Crystal record: NaMnZn2F7 (Imma)

The starting structure is that of NaCdZn2F7 (Imma), with Cd replaced by Mn.

VASP relaxed the atoms and the lattice in PBE+U, with PBE PAW potentials (F, Na_pv, Mn_pv, Zn), a 520 eV cutoff, Gaussian smearing of 0.05 eV, U = 3.9 eV on Mn d and 4×4×4 k-points along the computed cell's own vectors. r2SCAN was run once at that geometry, with no U, from the same starting spins. The spins are collinear and spin–orbit coupling is left out, so no moment has an orbital part. An atom's moment is the part within a sphere round it, so the atoms' moments needn't add up to the cell's. In a test, such moments on V to Ni lay typically 0.2 to 0.4 μB from measured ordered moments. In a test, a search of spin orders like the one below ended with antiparallel spins for three in four known antiferromagnets, and with parallel ones for seven in eight ferromagnets.

Computing times, on virtual CPUs of a shared server
Method | k-points | Work | Runs | Total CPU time
PBE+U (VASP) | 4×4×4 | 1 cell of 22 atoms, relaxed | 5 | 3.4 h
r2SCAN (VASP) | 4×4×4 | 1 cell of 22 atoms, fixed geometry | 1 | 97 min
A total includes any relaxation, mostly from another method's geometry, and further runs for band edges, spin states, other properties or references, whose cells and meshes can differ.

The PBE+U formation energy is against the pure elements, each relaxed by the same method but with no U on Mn. It includes the fitted corrections of Wang et al. (2021) that the Materials Project uses: −0.462 eV for each F and −1.668 eV for each Mn. In a test on known compounds, such values lay typically 0.05 eV per atom from measured enthalpies, and over 0.18 in one case of ten. It doesn't show whether the crystal is stable against other compounds.

Net spin moment of the 22-atom cell: PBE+U gives 0.00 μB, r2SCAN gives 0.00 μB
Formation energy: PBE+U gives −2.757 eV/atom
Volume: PBE+U gives 12.74 Å³ per atom

In PBE+U the state given has antiparallel spins that cancel, and a gap at the computed k-points. Its spins started with sizes of 5 μB on Mn. The crystal was first relaxed from a start with parallel spins, and one other pattern of signs was then tried at that geometry. That lay 3 meV per atom of Mn below the first state, so it was relaxed in its turn and is the one given. The first had parallel spins, with a net moment of 10.00 μB for this cell. So small a difference leaves the true order open. The relaxation kept the symmetry of the atoms and their starting spins. Any distortions of under 0.02 Å were then averaged out.

The crystal is orthorhombic (Imma). Its 22-atom cell in fractional coordinates:
a, b, c = 7.361, 7.361, 7.361 Å; α, β, γ = 121.02°, 119.72°, 89.37°
F 0.8384 0.6042 0.6829
F 0.4213 0.1556 0.8171
F 0.8303 0.5803 0.25
F 0.4182 0.1682 0.25
F 0.8384 0.1556 0.2342
F 0.4213 0.6042 0.2658
F 0.1616 0.3958 0.3171
F 0.5787 0.8444 0.1829
F 0.1697 0.4197 0.75
F 0.5818 0.8318 0.75
F 0.1616 0.8444 0.7658
F 0.5787 0.3958 0.7342
F 0.1501 0.9001 0.25
F 0.8499 0.0999 0.75
Na 0 0 0.5
Na 0 0.5 0
Mn 0 0 0
Mn 0.5 0 0.5
Zn 0.5 0.5 0.5
Zn 0.5 0 0
Zn 0.5 0.5 0
Zn 0 0.5 0.5

Spin moments in μB, in the same order of atoms:
PBE+U: 0.01 −0.01 0.00 0.00 0.01 −0.01 0.01 −0.01 0.00 0.00 0.01 −0.01 0.00 0.00 0.00 0.00 4.70 −4.70 0.00 0.00 0.00 0.00
r2SCAN: 0.02 −0.02 0.00 0.00 0.02 −0.02 0.02 −0.02 0.00 0.00 0.02 −0.02 0.00 0.00 0.00 0.00 4.65 −4.65 0.00 0.00 0.00 0.00